Relaxed structures: C7H7ClO4

Biaxial strain was applied to C7H7ClO4 in the (010) plane. Positive strain is tensile. The atoms and the rest of the lattice relaxed, so that the only stress is the imposed one.

C7H7ClO4 (P-1), relaxed in rVV10 (our DFT code):
{"group": "P-1", "cell": {"a": 3.698, "b": 8.121, "c": 12.952, "alpha": 81.37, "beta": 87.41, "gamma": 82.82}, "sites": [["C", "2i", 0.2583, 0.0484, 0.6215], ["C", "2i", 0.291, 0.2177, 0.5859], ["C", "2i", 0.3386, 0.9811, 0.7241], ["C", "2i", 0.3666, 0.6434, 0.1748], ["C", "2i", 0.4079, 0.3199, 0.6512], ["C", "2i", 0.4561, 0.0821, 0.7915], ["C", "2i", 0.494, 0.253, 0.7551], ["Cl", "2i", 0.1831, 0.3006, 0.4564], ["H", "2i", 0.0712, 0.6657, 0.9656], ["H", "2i", 0.1688, 0.9685, 0.5698], ["H", "2i", 0.2048, 0.1988, 0.0978], ["H", "2i", 0.2193, 0.4246, 0.1624], ["H", "2i", 0.3092, 0.8502, 0.7532], ["H", "2i", 0.3779, 0.8991, 0.0737], ["H", "2i", 0.4363, 0.4507, 0.623], ["O", "2i", 0.0487, 0.3053, 0.1022], ["O", "2i", 0.2887, 0.7027, 0.0819], ["O", "2i", 0.3254, 0.4879, 0.2156], ["O", "2i", 0.4651, 0.9893, 0.1085]]}

C7H7ClO4 (P-1), relaxed in r2SCAN+D3(BJ) (our DFT code):
{"group": "P-1", "cell": {"a": 3.677, "b": 8.111, "c": 12.958, "alpha": 81.46, "beta": 87.62, "gamma": 82.92}, "sites": [["C", "2i", 0.262, 0.0479, 0.6231], ["C", "2i", 0.2946, 0.2165, 0.5879], ["C", "2i", 0.3424, 0.9807, 0.7251], ["C", "2i", 0.3645, 0.6457, 0.1738], ["C", "2i", 0.411, 0.3182, 0.6531], ["C", "2i", 0.4589, 0.0815, 0.7924], ["C", "2i", 0.4966, 0.2514, 0.7562], ["Cl", "2i", 0.1851, 0.2979, 0.4597], ["H", "2i", 0.0665, 0.6639, 0.9662], ["H", "2i", 0.1727, 0.9688, 0.5714], ["H", "2i", 0.209, 0.2032, 0.0966], ["H", "2i", 0.2214, 0.4285, 0.1611], ["H", "2i", 0.3137, 0.8505, 0.7537], ["H", "2i", 0.3771, 0.8984, 0.0745], ["H", "2i", 0.4394, 0.4483, 0.6252], ["O", "2i", 0.0561, 0.309, 0.1003], ["O", "2i", 0.287, 0.7046, 0.0819], ["O", "2i", 0.3247, 0.4916, 0.2137], ["O", "2i", 0.463, 0.9884, 0.1087]]}

C7H7ClO4 (P-1), +1.5% biaxial strain in the (010) plane, relaxed in HSE06+D3 (VASP):
{"group": "P-1", "cell": {"a": 3.825, "b": 8.004, "c": 13.182, "alpha": 82.25, "beta": 88.35, "gamma": 83.58}, "sites": [["C", "2i", 0.2629, 0.0465, 0.6288], ["C", "2i", 0.2999, 0.2157, 0.594], ["C", "2i", 0.3428, 0.9801, 0.7284], ["C", "2i", 0.3575, 0.6422, 0.1716], ["C", "2i", 0.4178, 0.3188, 0.6584], ["C", "2i", 0.4633, 0.0821, 0.7943], ["C", "2i", 0.4975, 0.7471, 0.2407], ["Cl", "2i", 0.1972, 0.2948, 0.4691], ["H", "2i", 0.0632, 0.6703, 0.9668], ["H", "2i", 0.1702, 0.9662, 0.578], ["H", "2i", 0.2044, 0.1955, 0.0953], ["H", "2i", 0.211, 0.4217, 0.1584], ["H", "2i", 0.3112, 0.8491, 0.7564], ["H", "2i", 0.3718, 0.8957, 0.0751], ["H", "2i", 0.4484, 0.45, 0.6314], ["O", "2i", 0.0582, 0.3026, 0.0982], ["O", "2i", 0.2819, 0.7015, 0.0817], ["O", "2i", 0.3146, 0.4877, 0.2099], ["O", "2i", 0.4566, 0.9872, 0.1091]]}

C7H7ClO4 (P-1), +1.5% biaxial strain in the (010) plane, relaxed in rVV10 (our DFT code):
{"group": "P-1", "cell": {"a": 3.752, "b": 8.018, "c": 13.143, "alpha": 81.48, "beta": 87.4, "gamma": 82.17}, "sites": [["C", "2i", 0.2576, 0.0462, 0.6263], ["C", "2i", 0.2945, 0.2166, 0.5901], ["C", "2i", 0.3357, 0.9793, 0.7278], ["C", "2i", 0.3639, 0.6417, 0.1748], ["C", "2i", 0.4125, 0.3204, 0.6537], ["C", "2i", 0.454, 0.0819, 0.7934], ["C", "2i", 0.4957, 0.2539, 0.7566], ["Cl", "2i", 0.1901, 0.2983, 0.462], ["H", "2i", 0.0744, 0.663, 0.9669], ["H", "2i", 0.1665, 0.9656, 0.5758], ["H", "2i", 0.1988, 0.1984, 0.0956], ["H", "2i", 0.2111, 0.4236, 0.1626], ["H", "2i", 0.3043, 0.8476, 0.7574], ["H", "2i", 0.3826, 0.8974, 0.074], ["H", "2i", 0.4441, 0.4519, 0.625], ["O", "2i", 0.0428, 0.3066, 0.1001], ["O", "2i", 0.29, 0.7009, 0.0829], ["O", "2i", 0.3169, 0.4855, 0.2156], ["O", "2i", 0.4699, 0.9891, 0.1076]]}

C7H7ClO4 (P-1), +1.5% biaxial strain in the (010) plane, relaxed in r2SCAN+D3(BJ) (our DFT code):
{"group": "P-1", "cell": {"a": 3.73, "b": 8.032, "c": 13.126, "alpha": 81.65, "beta": 87.38, "gamma": 82.66}, "sites": [["C", "2i", 0.262, 0.0465, 0.6277], ["C", "2i", 0.2974, 0.216, 0.5923], ["C", "2i", 0.3405, 0.98, 0.7283], ["C", "2i", 0.3627, 0.6433, 0.1735], ["C", "2i", 0.4148, 0.3189, 0.6558], ["C", "2i", 0.4579, 0.0819, 0.7941], ["C", "2i", 0.4981, 0.2528, 0.7578], ["Cl", "2i", 0.1918, 0.2967, 0.4657], ["H", "2i", 0.0655, 0.6635, 0.9669], ["H", "2i", 0.171, 0.9668, 0.5769], ["H", "2i", 0.205, 0.2012, 0.095], ["H", "2i", 0.2159, 0.4263, 0.1609], ["H", "2i", 0.3099, 0.8492, 0.7572], ["H", "2i", 0.3801, 0.8963, 0.075], ["H", "2i", 0.4451, 0.4497, 0.6278], ["O", "2i", 0.0524, 0.308, 0.099], ["O", "2i", 0.2876, 0.7021, 0.0827], ["O", "2i", 0.3188, 0.4887, 0.2132], ["O", "2i", 0.4659, 0.9875, 0.1082]]}

C7H7ClO4 (P-1), +3% biaxial strain in the (010) plane, relaxed in HSE06+D3 (VASP):
{"group": "P-1", "cell": {"a": 3.88, "b": 7.923, "c": 13.378, "alpha": 82.37, "beta": 88.36, "gamma": 83.19}, "sites": [["C", "2i", 0.2629, 0.0431, 0.6342], ["C", "2i", 0.3047, 0.213, 0.5991], ["C", "2i", 0.3404, 0.9771, 0.7326], ["C", "2i", 0.3536, 0.6428, 0.1706], ["C", "2i", 0.4242, 0.3171, 0.6618], ["C", "2i", 0.4625, 0.0802, 0.7969], ["C", "2i", 0.4943, 0.7483, 0.2384], ["Cl", "2i", 0.2056, 0.2913, 0.4757], ["H", "2i", 0.0659, 0.6685, 0.9678], ["H", "2i", 0.1682, 0.9622, 0.5845], ["H", "2i", 0.2013, 0.1964, 0.0931], ["H", "2i", 0.2032, 0.4226, 0.1576], ["H", "2i", 0.3058, 0.8456, 0.761], ["H", "2i", 0.3751, 0.8962, 0.0747], ["H", "2i", 0.4579, 0.4488, 0.6345], ["O", "2i", 0.0541, 0.3042, 0.0962], ["O", "2i", 0.2819, 0.7019, 0.0817], ["O", "2i", 0.3058, 0.4878, 0.2088], ["O", "2i", 0.4602, 0.9887, 0.1077]]}

C7H7ClO4 (P-1), +3% biaxial strain in the (010) plane, relaxed in rVV10 (our DFT code):
{"group": "P-1", "cell": {"a": 3.807, "b": 7.93, "c": 13.338, "alpha": 81.56, "beta": 87.41, "gamma": 81.65}, "sites": [["C", "2i", 0.2586, 0.0436, 0.6315], ["C", "2i", 0.2994, 0.2149, 0.5949], ["C", "2i", 0.3353, 0.9771, 0.7317], ["C", "2i", 0.36, 0.641, 0.1744], ["C", "2i", 0.4181, 0.32, 0.6569], ["C", "2i", 0.4544, 0.081, 0.7957], ["C", "2i", 0.4991, 0.254, 0.7585], ["Cl", "2i", 0.198, 0.2955, 0.4682], ["H", "2i", 0.0778, 0.6604, 0.9679], ["H", "2i", 0.1661, 0.9623, 0.5821], ["H", "2i", 0.1928, 0.1987, 0.0938], ["H", "2i", 0.2028, 0.4234, 0.1624], ["H", "2i", 0.3019, 0.8448, 0.7618], ["H", "2i", 0.3842, 0.8967, 0.0739], ["H", "2i", 0.4519, 0.4523, 0.6276], ["O", "2i", 0.0368, 0.3082, 0.0983], ["O", "2i", 0.2892, 0.6999, 0.0835], ["O", "2i", 0.3086, 0.4841, 0.215], ["O", "2i", 0.4713, 0.9897, 0.1065]]}

C7H7ClO4 (P-1), +3% biaxial strain in the (010) plane, relaxed in r2SCAN+D3(BJ) (our DFT code):
{"group": "P-1", "cell": {"a": 3.784, "b": 7.953, "c": 13.32, "alpha": 81.76, "beta": 87.39, "gamma": 82.33}, "sites": [["C", "2i", 0.2618, 0.0439, 0.6329], ["C", "2i", 0.3027, 0.2139, 0.597], ["C", "2i", 0.3384, 0.9778, 0.7323], ["C", "2i", 0.3583, 0.6431, 0.1727], ["C", "2i", 0.4215, 0.3181, 0.6591], ["C", "2i", 0.4578, 0.0808, 0.7964], ["C", "2i", 0.4978, 0.7476, 0.2401], ["Cl", "2i", 0.2005, 0.2934, 0.4718], ["H", "2i", 0.0675, 0.6621, 0.9679], ["H", "2i", 0.1685, 0.9638, 0.5833], ["H", "2i", 0.2006, 0.2012, 0.093], ["H", "2i", 0.2083, 0.426, 0.1603], ["H", "2i", 0.3046, 0.8465, 0.7616], ["H", "2i", 0.3825, 0.8958, 0.0748], ["H", "2i", 0.455, 0.4494, 0.6307], ["O", "2i", 0.0486, 0.309, 0.097], ["O", "2i", 0.2869, 0.7016, 0.0831], ["O", "2i", 0.3102, 0.4877, 0.2123], ["O", "2i", 0.4687, 0.9882, 0.107]]}

C7H7ClO4 (P-1), +4.5% biaxial strain in the (010) plane, relaxed in HSE06+D3 (VASP):
{"group": "P-1", "cell": {"a": 3.936, "b": 7.837, "c": 13.575, "alpha": 82.8, "beta": 88.36, "gamma": 82.74}, "sites": [["C", "2i", 0.2631, 0.0402, 0.6394], ["C", "2i", 0.3098, 0.2105, 0.6041], ["C", "2i", 0.3368, 0.9752, 0.7366], ["C", "2i", 0.3524, 0.6417, 0.1691], ["C", "2i", 0.4297, 0.3161, 0.6656], ["C", "2i", 0.4596, 0.0798, 0.7996], ["C", "2i", 0.4931, 0.7483, 0.2358], ["Cl", "2i", 0.2158, 0.2871, 0.4822], ["H", "2i", 0.0677, 0.669, 0.9684], ["H", "2i", 0.1678, 0.9588, 0.5905], ["H", "2i", 0.1986, 0.4213, 0.1562], ["H", "2i", 0.1997, 0.1948, 0.0909], ["H", "2i", 0.2992, 0.8436, 0.7651], ["H", "2i", 0.3819, 0.8943, 0.0739], ["H", "2i", 0.4668, 0.4481, 0.6382], ["O", "2i", 0.0504, 0.303, 0.0946], ["O", "2i", 0.2846, 0.7, 0.0813], ["O", "2i", 0.3004, 0.4864, 0.207], ["O", "2i", 0.4674, 0.988, 0.1061]]}

C7H7ClO4 (P-1), +4.5% biaxial strain in the (010) plane, relaxed in rVV10 (our DFT code):
{"group": "P-1", "cell": {"a": 3.862, "b": 7.829, "c": 13.533, "alpha": 82.03, "beta": 87.42, "gamma": 81.0}, "sites": [["C", "2i", 0.2554, 0.0418, 0.6369], ["C", "2i", 0.3046, 0.2129, 0.5998], ["C", "2i", 0.3273, 0.9767, 0.7359], ["C", "2i", 0.3588, 0.6387, 0.1732], ["C", "2i", 0.4255, 0.3196, 0.6601], ["C", "2i", 0.4486, 0.082, 0.7984], ["C", "2i", 0.4996, 0.745, 0.2392], ["Cl", "2i", 0.2106, 0.2907, 0.4742], ["H", "2i", 0.0788, 0.661, 0.9687], ["H", "2i", 0.1596, 0.96, 0.5887], ["H", "2i", 0.194, 0.1961, 0.0911], ["H", "2i", 0.1974, 0.4211, 0.1612], ["H", "2i", 0.2878, 0.8447, 0.7666], ["H", "2i", 0.3953, 0.8929, 0.0733], ["H", "2i", 0.4649, 0.4518, 0.6306], ["O", "2i", 0.0352, 0.3063, 0.0963], ["O", "2i", 0.2953, 0.6963, 0.0832], ["O", "2i", 0.3004, 0.482, 0.2136], ["O", "2i", 0.482, 0.9873, 0.105]]}

C7H7ClO4 (P-1), +4.5% biaxial strain in the (010) plane, relaxed in r2SCAN+D3(BJ) (our DFT code):
{"group": "P-1", "cell": {"a": 3.838, "b": 7.871, "c": 13.515, "alpha": 82.11, "beta": 87.4, "gamma": 81.94}, "sites": [["C", "2i", 0.2607, 0.0415, 0.6384], ["C", "2i", 0.3075, 0.2117, 0.6023], ["C", "2i", 0.3332, 0.9765, 0.7366], ["C", "2i", 0.3571, 0.6418, 0.1712], ["C", "2i", 0.427, 0.3174, 0.6629], ["C", "2i", 0.4535, 0.0809, 0.7993], ["C", "2i", 0.4969, 0.7473, 0.2374], ["Cl", "2i", 0.212, 0.2892, 0.4784], ["H", "2i", 0.0685, 0.6625, 0.9686], ["H", "2i", 0.1661, 0.9608, 0.5897], ["H", "2i", 0.2001, 0.1995, 0.0907], ["H", "2i", 0.2035, 0.4246, 0.1587], ["H", "2i", 0.2954, 0.8453, 0.7662], ["H", "2i", 0.39, 0.8936, 0.074], ["H", "2i", 0.4644, 0.4488, 0.6344], ["O", "2i", 0.0463, 0.3077, 0.0953], ["O", "2i", 0.2901, 0.6997, 0.0826], ["O", "2i", 0.3043, 0.4863, 0.2103], ["O", "2i", 0.4766, 0.9871, 0.1053]]}

C7H7ClO4 (P-1), +4.5% biaxial strain in the (010) plane, other dimensions held, relaxed in HSE06+D3 (VASP):
{"group": "P-1", "cell": {"a": 3.941, "b": 8.118, "c": 13.571, "alpha": 81.51, "beta": 88.36, "gamma": 83.58}, "sites": [["C", "2i", 0.2775, 0.0432, 0.6398], ["C", "2i", 0.3195, 0.2101, 0.6046], ["C", "2i", 0.34, 0.6526, 0.1683], ["C", "2i", 0.3571, 0.977, 0.7369], ["C", "2i", 0.439, 0.3108, 0.6663], ["C", "2i", 0.4778, 0.755, 0.2352], ["C", "2i", 0.4809, 0.0764, 0.7999], ["Cl", "2i", 0.2183, 0.2887, 0.4828], ["H", "2i", 0.0615, 0.6647, 0.9676], ["H", "2i", 0.1817, 0.9656, 0.5909], ["H", "2i", 0.2027, 0.2066, 0.0931], ["H", "2i", 0.2045, 0.4347, 0.1558], ["H", "2i", 0.3218, 0.8481, 0.7654], ["H", "2i", 0.3553, 0.9048, 0.0733], ["H", "2i", 0.4712, 0.4401, 0.6389], ["O", "2i", 0.0621, 0.3127, 0.0948], ["O", "2i", 0.2652, 0.712, 0.0808], ["O", "2i", 0.3011, 0.4986, 0.2059], ["O", "2i", 0.4392, 0.9938, 0.1062]]}

C7H7ClO4 (P-1), +4.5% biaxial strain in the (010) plane, other dimensions held, relaxed in r2SCAN+D3(BJ) (our DFT code):
{"group": "P-1", "cell": {"a": 3.842, "b": 8.139, "c": 13.513, "alpha": 81.11, "beta": 87.39, "gamma": 82.82}, "sites": [["C", "2i", 0.2781, 0.0443, 0.6381], ["C", "2i", 0.3175, 0.2114, 0.6027], ["C", "2i", 0.3458, 0.6514, 0.17], ["C", "2i", 0.3569, 0.978, 0.736], ["C", "2i", 0.4354, 0.3126, 0.6638], ["C", "2i", 0.477, 0.0778, 0.7991], ["C", "2i", 0.4818, 0.7533, 0.2368], ["Cl", "2i", 0.2132, 0.2911, 0.4793], ["H", "2i", 0.0626, 0.6603, 0.9677], ["H", "2i", 0.185, 0.9667, 0.5892], ["H", "2i", 0.2021, 0.209, 0.0932], ["H", "2i", 0.209, 0.4364, 0.158], ["H", "2i", 0.3241, 0.8491, 0.7651], ["H", "2i", 0.3625, 0.9028, 0.0738], ["H", "2i", 0.466, 0.4419, 0.6357], ["O", "2i", 0.057, 0.3152, 0.0956], ["O", "2i", 0.2708, 0.7103, 0.082], ["O", "2i", 0.3054, 0.4974, 0.2088], ["O", "2i", 0.4465, 0.9923, 0.106]]}
